Relaxed structures: PAsO4

Biaxial strain was applied to PAsO4 in the (001) plane. Positive strain is tensile. The atoms and the rest of the lattice relaxed, so that the only stress is the imposed one.

PAsO4 (Pnma), relaxed in PBE+D3(BJ):
{"group": "Pnma", "cell": {"a": 8.375, "b": 5.061, "c": 7.292}, "sites": [["As", "4c", 0.2445, 0.25, 0.8073], ["O", "4c", 0.0773, 0.75, 0.9115], ["O", "4c", 0.2352, 0.25, 0.0587], ["O", "8d", 0.0988, 0.0035, 0.3149], ["P", "4c", 0.0803, 0.25, 0.1842]]}

PAsO4 (Pnma), relaxed in r2SCAN+rVV10:
{"group": "Pnma", "cell": {"a": 8.303, "b": 5.04, "c": 7.107}, "sites": [["As", "4c", 0.2494, 0.25, 0.8002], ["O", "4c", 0.0792, 0.75, 0.9172], ["O", "4c", 0.2332, 0.25, 0.0543], ["O", "8d", 0.0972, 0.0043, 0.3137], ["P", "4c", 0.0782, 0.25, 0.1811]]}

PAsO4 (Pnma), -0.8% biaxial strain in the (001) plane, relaxed in PBE+D3(BJ):
{"group": "Pnma", "cell": {"a": 8.309, "b": 5.022, "c": 7.392}, "sites": [["As", "4c", 0.2408, 0.25, 0.8139], ["O", "4c", 0.0769, 0.75, 0.909], ["O", "4c", 0.2372, 0.25, 0.0621], ["O", "8d", 0.0995, 0.0024, 0.3157], ["P", "4c", 0.0815, 0.25, 0.1867]]}

PAsO4 (Pnma), -0.8% biaxial strain in the (001) plane, relaxed in r2SCAN+rVV10:
{"group": "Pnma", "cell": {"a": 8.234, "b": 5.0, "c": 7.186}, "sites": [["As", "4c", 0.2467, 0.25, 0.806], ["O", "4c", 0.0796, 0.75, 0.9157], ["O", "4c", 0.235, 0.25, 0.0576], ["O", "8d", 0.0969, 0.0034, 0.3147], ["P", "4c", 0.0785, 0.25, 0.183]]}

PAsO4 (Pnma), -1.6% biaxial strain in the (001) plane, relaxed in PBE+D3(BJ):
{"group": "Pnma", "cell": {"a": 8.242, "b": 4.981, "c": 7.482}, "sites": [["As", "4c", 0.2376, 0.25, 0.8195], ["O", "4c", 0.0768, 0.75, 0.9072], ["O", "4c", 0.2391, 0.25, 0.0649], ["O", "8d", 0.0999, 0.0014, 0.3163], ["P", "4c", 0.0825, 0.25, 0.1886]]}

PAsO4 (Pnma), -1.6% biaxial strain in the (001) plane, relaxed in r2SCAN+rVV10:
{"group": "Pnma", "cell": {"a": 8.168, "b": 4.959, "c": 7.267}, "sites": [["As", "4c", 0.2439, 0.25, 0.8118], ["O", "4c", 0.0797, 0.75, 0.9139], ["O", "4c", 0.2368, 0.25, 0.0609], ["O", "8d", 0.0968, 0.0025, 0.3156], ["P", "4c", 0.0791, 0.25, 0.1851]]}

PAsO4 (Pnma), -2.4% biaxial strain in the (001) plane, relaxed in PBE+D3(BJ) (doubtful):
{"group": "Pnma", "cell": {"a": 8.175, "b": 4.941, "c": 7.568}, "sites": [["As", "4c", 0.2346, 0.25, 0.8248], ["O", "4c", 0.0766, 0.75, 0.9058], ["O", "4c", 0.2411, 0.25, 0.0676], ["O", "8d", 0.1001, 0.0005, 0.3169], ["P", "4c", 0.0835, 0.25, 0.1904]]}

PAsO4 (Pnma), -2.4% biaxial strain in the (001) plane, relaxed in r2SCAN+rVV10:
{"group": "Pnma", "cell": {"a": 8.102, "b": 4.919, "c": 7.349}, "sites": [["As", "4c", 0.2412, 0.25, 0.8175], ["O", "4c", 0.0798, 0.75, 0.9123], ["O", "4c", 0.2386, 0.25, 0.0641], ["O", "8d", 0.0968, 0.0016, 0.3167], ["P", "4c", 0.0797, 0.25, 0.1871]]}

PAsO4 (Pnma), -2.4% biaxial strain in the (001) plane, other dimensions held, relaxed in PBE+D3(BJ):
{"group": "Pnma", "cell": {"a": 8.175, "b": 4.941, "c": 7.287}, "sites": [["As", "4c", 0.244, 0.25, 0.8137], ["O", "4c", 0.0828, 0.75, 0.9149], ["O", "4c", 0.2369, 0.25, 0.0655], ["O", "8d", 0.0917, 0.0009, 0.319], ["P", "4c", 0.0761, 0.25, 0.1869]]}

PAsO4 (Pnma), -2.4% biaxial strain in the (001) plane, other dimensions held, relaxed in r2SCAN+rVV10:
{"group": "Pnma", "cell": {"a": 8.102, "b": 4.919, "c": 7.107}, "sites": [["As", "4c", 0.2488, 0.25, 0.8079], ["O", "4c", 0.0845, 0.75, 0.9203], ["O", "4c", 0.2354, 0.25, 0.0623], ["O", "8d", 0.09, 0.0019, 0.3185], ["P", "4c", 0.074, 0.25, 0.1843]]}
